MgCuPdZn (F-43m)

MgCuPdZn was built from MgRhPdZn (F-43m) by replacing Rh by Cu.

Method
r2SCAN: meta-GGA DFT (our DFT code), gave the structure
PBEsol: plane-wave DFT (our DFT code), relaxed for itself

Computing times, on virtual CPUs of a shared AMD EPYC server
Method | k-points | One run
r2SCAN (our DFT code) | 10×10×10 | 28 s on 1 CPU
PBEsol (our DFT code) | 10×10×10 | 19 s on 1 CPU
r2SCAN-L (VASP) | 10×10×10 | not given
rSCAN (GPAW) | 10×10×10 | not given
HSE06 (our DFT code) | 8×8×8 | 57 s on 2 CPUs
One run is the wall time to compute the 4-atom cell from scratch, at fixed geometry with those k-points, plus any analysis of its bands, orbitals and charges, which differs between methods.

The plasma energy is the unscreened one, from the bands' slopes on the Fermi surface, which was sampled on a fine grid of its own, and not on the k-mesh. It is not the plasmon's energy, which is shifted by transitions between bands. Among metals that have been measured, Drude fits to optical data mostly come within 10% of such values for simple and noble metals. They are up to about 40% lower for transition metals and their compounds, and lower still for strongly correlated ones. The product ρλ of resistivity and mean free path follows from the Fermi surface alone, which was sampled on a fine grid of its own, and not on the k-mesh. It assumes one mean free path λ for all electrons, and gives neither ρ nor λ by itself. The smaller it is, the less resistivity a thin film's or wire's surfaces add. As a guide to real films it is rough: among metals that have been measured, fits to resistivity against thickness match it for some, and are larger for most, at times tenfold.

Structure
Cubic, F-43m (No. 216), with a = 6.106 Å
Mg 4a (0, 0, 0)
Zn 4b (0, 0, 1/2)
Cu 4c (1/4, 1/4, 1/4)
Pd 4d (1/4, 1/4, 3/4)

Properties
Formation energy (eV/atom): r2SCAN gives −0.364, PBEsol gives −0.352
Volume per atom (Å³): r2SCAN gives 14.22, PBEsol gives 14.06
Drude plasma energy (mean over directions), in eV: r2SCAN gives 8.63, PBEsol gives 8.46
Resistivity times mean free path, ρλ (mean over directions), in 10⁻¹⁶ Ω m²: r2SCAN gives 7.66, PBEsol gives 7.59

It has no band gap in r2SCAN. It has none in HSE06 either.

Stability
At 0 K, PBEsol finds an imaginary vibration in a supercell of 256 atoms, which may only come from too few k-points.